Computed properties of Ti2Co4InAl (P4/mmm)

This crystal was built from Ti2Co4GaAl (P4/mmm) by rearranging the Ti and Ga atoms into a pattern of space group P4/mmm, then replacing Ga by In.

VASP relaxed the cell in r2SCAN, with PBE PAW potentials (Al, Ti_sv, Co, In_d), a 500 eV cutoff, Gaussian smearing of 0.1 eV. That geometry also served for OFR2 (VASP). A copy was also relaxed with PBEsol (VASP) and the machine-learned potential MACE-MPA-0.

Computing times, on virtual CPUs of a shared AMD EPYC server
Method | k-points | One run
r2SCAN (VASP) | 9×9×6 | not given
PBEsol (VASP) | 9×9×6 | not given
SCAN (VASP) | 9×9×6 | not given
OFR2 (VASP) | 9×9×6 | not given
MACE-MPA-0 | n/a | under 1 s on 1 CPU
PBEsol+DMFT (w2dynamics) | 10×10×8 | 18 min on 8 CPUs
One run is the wall time to compute the 8-atom cell from scratch, at fixed geometry with those k-points, plus any analysis of its bands, orbitals and charges, which differs between methods. DMFT's k-points and times are for primitive cells, which can have fewer atoms, and one run covers its bands and all the iterations of its loop.

r2SCAN tends to overstate a metal's moments. OFR2 is an orbital-free form of r2SCAN, made for metals, which takes the density's Laplacian in place of the kinetic energy density. The density of states is a broadened average over interpolated bands, and can be 20% or more from the value at the Fermi level itself. Bulk Ti2Co4InAl was computed with parallel spins. At its relaxed geometry under PBEsol, one antiparallel start ends within 15 meV per magnetic atom, so the true order is left open. That test may not hold for r2SCAN, which finds much larger moments.

{"space_group": "P4/mmm (No. 123)", "abc_angstrom": [4.176, 4.176, 6.033], "angles": [90, 90, 90], "sites": [["Al", "1c", 0.5, 0.5, 0], ["Ti", "1a", 0, 0, 0], ["In", "1d", 0.5, 0.5, 0.5], ["Co", "4i", 0, 0.5, 0.2354], ["Ti", "1b", 0, 0, 0.5]]}

Property | Method and value
Formation energy (eV/atom) | PBEsol gives −0.385, MACE-MPA-0 gives −0.349
Spin moment per atom (μB) | PBEsol gives 0.19, OFR2 gives 0.25
Volume per atom (Å³) | PBEsol gives 12.71, MACE-MPA-0 gives 13.16
Bulk modulus (GPa) | MACE-MPA-0 gives 158
Density of states at E_F (states/eV per atom) | PBEsol gives 0.64, OFR2 gives 0.37

Dynamical mean-field theory (PBEsol+DMFT in w2dynamics; U = 7.3 eV and J = 0.88 eV on Co d; U = 3.7 eV and J = 0.57 eV on Ti d) describes the paramagnet at 600 K. Such results depend on U and J. The paramagnet is a Fermi liquid. It has a mass enhancement of 1.6 and no large unscreened d moment.

At 0 K, MACE-MPA-0 finds no imaginary vibration in a supercell of 64 atoms.